NaHSe (P21/m)

The starting structure is a calculated one from the Alexandria database (agm002216439).

VASP relaxed the cell in HSE06, with PBE PAW potentials (H, Na_pv, Se), a 520 eV cutoff, Gaussian smearing of 0.02 eV, 25% exact exchange screened at 0.2 1/Å, and energies, forces and stresses corrected to twice the k-points along each axis by r2SCAN's change. A copy was also relaxed with r2SCAN (VASP) and the machine-learned potential PET-OMAD-S.

Computing times, on virtual CPUs of a shared Intel Xeon server
Method | k-points | One run
HSE06 (VASP) | 5×5×4 | 4.5 min on 6 CPUs
r2SCAN (VASP) | 7×6×5 | 2.3 min on 1 CPU
rSCAN (VASP) | 7×6×5 | 3.9 min on 1 CPU
DD-RSH-CAM (VASP) | 4×3×3 | 5.1 min on 1 CPU
PET-OMAD-S | n/a | under 1 s on 1 CPU
One run is the wall time to compute the 6-atom cell from scratch, at fixed geometry with those k-points, plus any analysis of its bands, orbitals and charges, which differs between methods. One run of DD-RSH-CAM (VASP) leaves out the run for its permittivity. Semilocal runs correct the energies, forces and stresses of HSE06 (VASP) for a coarse k-mesh, and a single run's time leaves them out.

The crystal is monoclinic (P21/m). Its primitive cell in fractional coordinates:
a, b, c = 4.104, 4.716, 6.207 Å; α, β, γ = 90°, 100.22°, 90°
H 0.5554 0.25 0.8933
H 0.4446 0.75 0.1067
Na 0.2447 0.25 0.2578
Na 0.7553 0.75 0.7422
Se 0.234 0.25 0.744
Se 0.766 0.75 0.256

At 0 K, PBEsol in the program Quantum ESPRESSO finds no imaginary vibration at the zone centre.

Property | Method and value
Band gap (eV) | HSE06 gives 3.52, r2SCAN gives 3.22
Formation energy (eV/atom) | HSE06 gives −0.660, r2SCAN gives −0.710, PET-OMAD-S gives −0.586
Volume per atom (Å³) | HSE06 gives 19.70, r2SCAN gives 19.22, PET-OMAD-S gives 18.74
Bulk modulus (GPa) | PET-OMAD-S gives 20
Harmonic-mean electron mass (m_e) | r2SCAN gives 0.305

In HSE06 the gap is direct; the valence edge is mainly Se p; the conduction edge is mainly Se s and Na s. LDA in the program GPAW disagrees on the band gap, giving 2.18 eV. The hybrid DD-RSH-CAM in the program VASP disagrees on the band gap, giving 4.47 eV.